Crystal record: Ta2W2Cu (C2/m)

Ta2W2Cu was modelled from Ta2W2Mo (C2/m; itself made from W by substitution) by replacing Mo by Cu.

The DFT code relaxed the cell in r2SCAN, with the DFT code's soft PAW datasets, plane waves to 500 eV, Gaussian smearing of 0.1 eV. A copy was also relaxed with the hybrid HSE06, PBEsol and the hybrid HSE03+SOC.

Computing times, on virtual CPUs of a shared AMD EPYC server
Method | k-points | One run
r2SCAN | 8×8×13 | 1.8 min on 1 CPU
PBEsol | 8×8×13 | 60 s on 1 CPU
r2SCAN+SOC | 8×8×13 | 91 s on 2 CPUs
HSE03+SOC | 7×7×11 | 1.7 min on 16 CPUs
HSE06 | 7×7×11 | 51 s on 6 CPUs
One run is the wall time to compute the 5-atom cell from scratch, at fixed geometry with those k-points, plus any analysis of its bands, orbitals and charges, which differs between methods.

HSE06 tends to make a metal's bands too wide and its moments too large, so a GGA is often nearer to measurement. HSE03+SOC tends to make a metal's bands too wide and its moments too large, so a GGA is often nearer to measurement. HSE03 is the screened hybrid HSE with about the range that was first printed for it, which is shorter than HSE06's. The density of states is a broadened average over interpolated bands, and can be 20% or more from the value at the Fermi level itself.

The crystal is monoclinic (C2/m). Its primitive cell in JSON:
{"lattice_angstrom": [[6.7355, -2.2141, 0.1492], [6.7355, 2.2141, 0.1492], [-0.3328, 0.0, 2.6907]], "species": ["Cu", "Ta", "Ta", "W", "W"], "fractional": [[0.0, 0.0, 0.5], [0.6008, 0.6008, 0.9045], [0.3992, 0.3992, 0.0955], [0.7975, 0.7975, 0.6749], [0.2025, 0.2025, 0.3251]]}

At 0 K, r2SCAN finds no imaginary vibration at the zone centre. In r2SCAN it is unstable against its elements.

Property | r2SCAN | HSE06 | PBEsol | HSE03+SOC
Formation energy (eV/atom) | 0.192 | 0.219 | 0.177 | n/a
Volume per atom (Å³) | 16.09 | 16.17 | 15.83 | 16.20
Bulk modulus (GPa) | n/a | n/a | 228 | n/a
Density of states at E_F (states/eV per atom) | 0.80 | 0.54 | 0.85 | 0.62
Shear modulus (GPa) | n/a | n/a | 76 | n/a
Debye temperature from elasticity (K) | n/a | n/a | 284 | n/a
Highest phonon at Γ (cm⁻¹) | 183 | 181 | 185 | n/a

It has no band gap in r2SCAN, and the states at the Fermi level are mainly Ta d and W d. It has none in HSE03+SOC or HSE06 either.